Crystal record: Th2P2SeS (P21/m)

This crystal was built from ThPS (P4/nmm) by making a 2 + 2 superlattice of S and Se (100) planes (on the ordered crystal's own axes).

Method
We optimised the atoms and lattice with plane-wave r2SCAN in our DFT code, keeping the symmetry. For comparison we relaxed it with PBEsol (our DFT code) and the machine-learned potential MACE-MPA-0.

Computing times, on virtual CPUs of a shared Intel Xeon (Granite Rapids) server
Method | k-points | One run
r2SCAN (our DFT code) | 9×4×4 | 3.1 min on 2 CPUs
r2SCAN (VASP) | 9×4×4 | not given
PBEsol (our DFT code) | 9×4×4 | 2.3 min on 1 CPU
MACE-MPA-0 | n/a | under 1 s on 1 CPU
One run is the wall time to compute the 12-atom cell from scratch, at fixed geometry with those k-points, plus any analysis of its bands, orbitals and charges, which differs between methods.

A machine-learned potential finds that this structure, once disturbed, distorts and gains at least 20 meV per atom. The formation energy's elemental references include orthorhombic P and the S8 molecule. The density of states is a broadened average over interpolated bands, and can be 20% or more from the value at the Fermi level itself.

Structure
The crystal is monoclinic (P21/m). Its primitive cell in extended XYZ format, in Å:
12
Lattice="-4.0351 0 0 0 0.0343 -8.1321 0 -8.2696 0.0362" pbc="T T T"
P 0 -8.235 -0.15
P 0 -0.05 -3.822
P -2.018 -8.177 -6.307
P -2.018 -0.026 -1.846
Se 0 -5.144 -6.076
Se -2.018 -3.083 -4.053
S 0 -5.248 -2.028
S -2.018 -2.979 -8.101
Th 0 -1.939 -6.086
Th 0 -2.264 -1.967
Th -2.018 -5.997 -0.03
Th -2.018 -6.287 -4.043

Stability
At 0 K, MACE-MPA-0 finds it unstable, with imaginary vibration at the zone centre (down to 70i cm⁻¹).

Properties
Method | Formation energy (eV/atom) | Volume per atom (Å³) | Density of states within 0.4 eV of E_F (states/eV per atom)
r2SCAN | −1.709 | 22.61 | 0.22
PBEsol | −1.556 | 21.57 | 0.30
MACE-MPA-0 | −1.501 | 22.08 | n/a

It has no band gap in r2SCAN, and the states at the Fermi level are mainly P p, Th d and Th f.